TaZr2TiN4 (P4/mmm)

This crystal was derived from HfZr2TiN4 (P4/mmm; itself made from HfN by substitution) by replacing Hf by Ta.

PBEsol: plane-wave DFT, gave the structure
PET-OMat-S: machine-learned potential, relaxed for itself
r2SCAN: meta-GGA DFT, relaxed for itself

Computing times, on virtual CPUs of a shared Intel Xeon (Granite Rapids) server
Method | k-points | One run
PBEsol | 9×9×9 | 35 s on 1 CPU
r2SCAN | 9×9×9 | 48 s on 1 CPU
PET-OMat-S | n/a | under 1 s on 1 CPU
One run is the wall time to compute the 8-atom cell from scratch, at fixed geometry with those k-points, plus any analysis of its bands, orbitals and charges, which differs between methods.

The resistivity is only the part that phonons cause in a perfect, ordered crystal, by the Boltzmann equation with harmonic phonons and no thermal expansion. In tests, half of 39 compounds measured 1.2 to 2 times PBEsol's, in part from their defects. A third measured more, carbides often several times as much, and a few somewhat less. Spin-orbit coupling is left out, and can matter with Ta: in tests with Ta, W, Re, Ir and Pt, leaving it out put the resistivity 4 to 36% low. With a mean free path under about 3 nm a real metal's resistivity begins to saturate. That is left out, and may be why PBEsol puts titanium's and vanadium's about 25% high. The mean over directions is the inverse of the mean conductivity, and is near a polycrystal's value.

Tetragonal, P4/mmm (No. 123), with a = 4.431 Å, c = 4.433 Å
N 2e (0, 1/2, 1/2), 1c (1/2, 1/2, 0), 1a (0, 0, 0)
Ti 1b (0, 0, 1/2)
Zr 2f (0, 1/2, 0)
Ta 1d (1/2, 1/2, 1/2)

At 0 K, PBEsol finds no imaginary vibration in a supercell of 216 atoms.

Formation energy (eV/atom): PBEsol gives −1.678, PET-OMat-S gives −1.552, r2SCAN gives −1.668
Volume per atom (Å³): PBEsol gives 10.88, PET-OMat-S gives 11.21, r2SCAN gives 11.10
Resistivity from phonons at 300 K (mean over directions), in μΩ cm: PBEsol gives 25.0
Bulk modulus (GPa): PBEsol gives 296, PET-OMat-S gives 267, r2SCAN gives 289

It has no band gap in PBEsol, and the states at the Fermi level are mainly Ti d and Zr d.